Computed properties of In2Sc3Ga2P7 (I4mm)

This crystal was built from Y2Sc3Ga2N7 (I4mm; itself made from ScN by substitution) by replacing Y by In, then replacing N by P.

Structure relaxed by r2SCAN in the program VASP. Relaxed separately: PBEsol (VASP) and the machine-learned potential MACE-MPA-0.

Computing times, on virtual CPUs of a shared Intel Xeon server
Method | k-points | One run
r2SCAN (VASP) | 9×9×9 | 4.3 min on 16 CPUs
PBEsol (VASP) | 9×9×9 | 2.7 min on 16 CPUs
rMS-RPBEl (VASP) | 9×9×9 | 11 min on 6 CPUs
HSE06 (VASP) | 5×5×5 | 2.6 h on 16 CPUs
MACE-MPA-0 | n/a | under 1 s on 1 CPU
One run is the wall time to compute the 14-atom cell from scratch, at fixed geometry with those k-points, plus any analysis of its bands, orbitals and charges, which differs between methods.

A machine-learned potential finds that this structure, once disturbed, distorts and gains at least 68 meV per atom. The formation energy's elemental references include orthorhombic P. The density of states is a broadened average over interpolated bands, and can be 20% or more from the value at the Fermi level itself.

Tetragonal, I4mm (No. 107), with a = 3.750 Å, c = 38.056 Å
P 2a (0, 0, 0.0737), 2a (0, 0, 0.6440), 2a (0, 0, 0.2155), 2a (0, 0, 0.7889), 2a (0, 0, 0.3565), 2a (0, 0, 0.9230), 2a (0, 0, 0.4992)
Sc 2a (0, 0, 0.5737), 2a (0, 0, 0.1445), 2a (0, 0, 0.2857)
Ga 2a (0, 0, 0.7119), 2a (0, 0, 0.8560)
In 2a (0, 0, 0.0002), 2a (0, 0, 0.4271)

Property | Method and value
Formation energy (eV/atom) | r2SCAN gives −0.674, PBEsol gives −0.595, MACE-MPA-0 gives −0.570
Volume per atom (Å³) | r2SCAN gives 19.11, PBEsol gives 18.59, MACE-MPA-0 gives 19.25
Density of states within 0.4 eV of E_F (states/eV per atom) | r2SCAN gives 0.31, PBEsol gives 0.34

It has no band gap in r2SCAN, and the states at the Fermi level are mainly P p.

At 0 K, MACE-MPA-0 finds it unstable, with imaginary vibration at the zone centre (down to 50i cm⁻¹).